Relaxed structures: CaH12O6Br2

A uniaxial stress strained CaH12O6Br2 along [0001]. Positive strain is tensile. The atoms and the rest of the lattice relaxed, so that the only stress is the imposed one.

CaH12O6Br2 (P321), relaxed in PBEsol (VASP):
{"group": "P321", "cell": {"a": 8.002, "c": 3.921}, "sites": [["Br", "2d", "1/3", "2/3", 0.4277], ["Ca", "1a", 0, 0, 0], ["H", "6g", 0.099, 0.4266, 0.1019], ["H", "6g", 0.1125, 0.7749, 0.527], ["O", "3e", 0, 0.303, 0], ["O", "3f", 0, 0.794, 0.5]]}

CaH12O6Br2 (P321), relaxed in LAK (VASP):
{"group": "P321", "cell": {"a": 8.085, "c": 3.92}, "sites": [["Br", "2d", "1/3", "2/3", 0.4448], ["Ca", "1a", 0, 0, 0], ["H", "6g", 0.0966, 0.4227, 0.0989], ["H", "6g", 0.1096, 0.7765, 0.5294], ["O", "3e", 0, 0.3018, 0], ["O", "3f", 0, 0.7953, 0.5]]}

CaH12O6Br2 (P321), relaxed in vdW-DF-cx (SIESTA):
{"group": "P321", "cell": {"a": 7.964, "c": 3.893}, "sites": [["Br", "2d", "1/3", "2/3", 0.446], ["Ca", "1a", 0, 0, 0], ["H", "6g", 0.0978, 0.4308, 0.1091], ["H", "6g", 0.1131, 0.7713, 0.5314], ["O", "3e", 0, 0.3062, 0], ["O", "3f", 0, 0.7922, 0.5]]}

CaH12O6Br2 (P321), -1% uniaxial strain along [0001], relaxed in PBEsol (VASP):
{"group": "P321", "cell": {"a": 8.017, "c": 3.882}, "sites": [["Br", "2d", "1/3", "2/3", 0.4296], ["Ca", "1a", 0, 0, 0], ["H", "6g", 0.0992, 0.4267, 0.1018], ["H", "6g", 0.1124, 0.7748, 0.5278], ["O", "3e", 0, 0.3031, 0], ["O", "3f", 0, 0.7937, 0.5]]}

CaH12O6Br2 (P321), -1% uniaxial strain along [0001], relaxed in LAK (VASP):
{"group": "P321", "cell": {"a": 8.1, "c": 3.882}, "sites": [["Br", "2d", "1/3", "2/3", 0.4462], ["Ca", "1a", 0, 0, 0], ["H", "6g", 0.0967, 0.4227, 0.099], ["H", "6g", 0.1094, 0.776, 0.5301], ["O", "3e", 0, 0.3018, 0], ["O", "3f", 0, 0.7947, 0.5]]}

CaH12O6Br2 (P321), -1% uniaxial strain along [0001], relaxed in vdW-DF-cx (SIESTA):
{"group": "P321", "cell": {"a": 7.979, "c": 3.854}, "sites": [["Br", "2d", "1/3", "2/3", 0.4479], ["Ca", "1a", 0, 0, 0], ["H", "6g", 0.098, 0.4308, 0.1091], ["H", "6g", 0.113, 0.771, 0.5321], ["O", "3e", 0, 0.3062, 0], ["O", "3f", 0, 0.7916, 0.5]]}

CaH12O6Br2 (P321), -0.5% uniaxial strain along [0001], relaxed in PBEsol (VASP):
{"group": "P321", "cell": {"a": 8.01, "c": 3.901}, "sites": [["Br", "2d", "1/3", "2/3", 0.4286], ["Ca", "1a", 0, 0, 0], ["H", "6g", 0.0991, 0.4266, 0.1018], ["H", "6g", 0.1125, 0.7749, 0.5274], ["O", "3e", 0, 0.303, 0], ["O", "3f", 0, 0.7939, 0.5]]}

CaH12O6Br2 (P321), -0.5% uniaxial strain along [0001], relaxed in LAK (VASP):
{"group": "P321", "cell": {"a": 8.091, "c": 3.902}, "sites": [["Br", "2d", "1/3", "2/3", 0.4456], ["Ca", "1a", 0, 0, 0], ["H", "6g", 0.0966, 0.4227, 0.0992], ["H", "6g", 0.1095, 0.7762, 0.5298], ["O", "3e", 0, 0.3018, 0], ["O", "3f", 0, 0.795, 0.5]]}

CaH12O6Br2 (P321), -0.5% uniaxial strain along [0001], relaxed in vdW-DF-cx (SIESTA):
{"group": "P321", "cell": {"a": 7.972, "c": 3.873}, "sites": [["Br", "2d", "1/3", "2/3", 0.4469], ["Ca", "1a", 0, 0, 0], ["H", "6g", 0.0979, 0.4308, 0.1091], ["H", "6g", 0.1131, 0.7711, 0.5318], ["O", "3e", 0, 0.3062, 0], ["O", "3f", 0, 0.7919, 0.5]]}

CaH12O6Br2 (P321), +0.5% uniaxial strain along [0001], relaxed in PBEsol (VASP):
{"group": "P321", "cell": {"a": 7.995, "c": 3.941}, "sites": [["Br", "2d", "1/3", "2/3", 0.4266], ["Ca", "1a", 0, 0, 0], ["H", "6g", 0.0989, 0.4264, 0.102], ["H", "6g", 0.1126, 0.775, 0.5266], ["O", "3e", 0, 0.3029, 0], ["O", "3f", 0, 0.7942, 0.5]]}

CaH12O6Br2 (P321), +0.5% uniaxial strain along [0001], relaxed in LAK (VASP):
{"group": "P321", "cell": {"a": 8.075, "c": 3.941}, "sites": [["Br", "2d", "1/3", "2/3", 0.4445], ["Ca", "1a", 0, 0, 0], ["H", "6g", 0.0964, 0.4226, 0.0995], ["H", "6g", 0.1097, 0.7766, 0.5292], ["O", "3e", 0, 0.3018, 0], ["O", "3f", 0, 0.7955, 0.5]]}

CaH12O6Br2 (P321), +0.5% uniaxial strain along [0001], relaxed in vdW-DF-cx (SIESTA):
{"group": "P321", "cell": {"a": 7.958, "c": 3.912}, "sites": [["Br", "2d", "1/3", "2/3", 0.4452], ["Ca", "1a", 0, 0, 0], ["H", "6g", 0.0977, 0.4307, 0.1091], ["H", "6g", 0.1132, 0.7715, 0.531], ["O", "3e", 0, 0.3061, 0], ["O", "3f", 0, 0.7924, 0.5]]}

CaH12O6Br2 (P321), +1% uniaxial strain along [0001], relaxed in PBEsol (VASP):
{"group": "P321", "cell": {"a": 7.989, "c": 3.96}, "sites": [["Br", "2d", "1/3", "2/3", 0.4256], ["Ca", "1a", 0, 0, 0], ["H", "6g", 0.0989, 0.4263, 0.102], ["H", "6g", 0.1126, 0.7751, 0.5262], ["O", "3e", 0, 0.3028, 0], ["O", "3f", 0, 0.7944, 0.5]]}

CaH12O6Br2 (P321), +1% uniaxial strain along [0001], relaxed in LAK (VASP):
{"group": "P321", "cell": {"a": 8.067, "c": 3.961}, "sites": [["Br", "2d", "1/3", "2/3", 0.4438], ["Ca", "1a", 0, 0, 0], ["H", "6g", 0.0963, 0.4227, 0.0996], ["H", "6g", 0.1097, 0.7767, 0.529], ["O", "3e", 0, 0.3018, 0], ["O", "3f", 0, 0.7958, 0.5]]}

CaH12O6Br2 (P321), +1% uniaxial strain along [0001], relaxed in vdW-DF-cx (SIESTA):
{"group": "P321", "cell": {"a": 7.951, "c": 3.931}, "sites": [["Br", "2d", "1/3", "2/3", 0.4444], ["Ca", "1a", 0, 0, 0], ["H", "6g", 0.0977, 0.4307, 0.1091], ["H", "6g", 0.1133, 0.7716, 0.5306], ["O", "3e", 0, 0.3061, 0], ["O", "3f", 0, 0.7926, 0.5]]}

CaH12O6Br2 (P321), +1% uniaxial strain along [0001], other dimensions held, relaxed in PBEsol (VASP):
{"group": "P321", "cell": {"a": 8.002, "c": 3.96}, "sites": [["Br", "2d", "1/3", "2/3", 0.4244], ["Ca", "1a", 0, 0, 0], ["H", "6g", 0.0988, 0.4259, 0.1015], ["H", "6g", 0.1125, 0.7752, 0.5259], ["O", "3e", 0, 0.3025, 0], ["O", "3f", 0, 0.7944, 0.5]]}

CaH12O6Br2 (P321), +1% uniaxial strain along [0001], other dimensions held, relaxed in LAK (VASP):
{"group": "P321", "cell": {"a": 8.084, "c": 3.961}, "sites": [["Br", "2d", "1/3", "2/3", 0.4424], ["Ca", "1a", 0, 0, 0], ["H", "6g", 0.0963, 0.4222, 0.0991], ["H", "6g", 0.1095, 0.7769, 0.5287], ["O", "3e", 0, 0.3014, 0], ["O", "3f", 0, 0.7959, 0.5]]}

CaH12O6Br2 (P321), +1% uniaxial strain along [0001], other dimensions held, relaxed in vdW-DF-cx (SIESTA):
{"group": "P321", "cell": {"a": 7.964, "c": 3.931}, "sites": [["Br", "2d", "1/3", "2/3", 0.4434], ["Ca", "1a", 0, 0, 0], ["H", "6g", 0.0977, 0.4303, 0.1086], ["H", "6g", 0.1131, 0.7717, 0.5304], ["O", "3e", 0, 0.3058, 0], ["O", "3f", 0, 0.7927, 0.5]]}
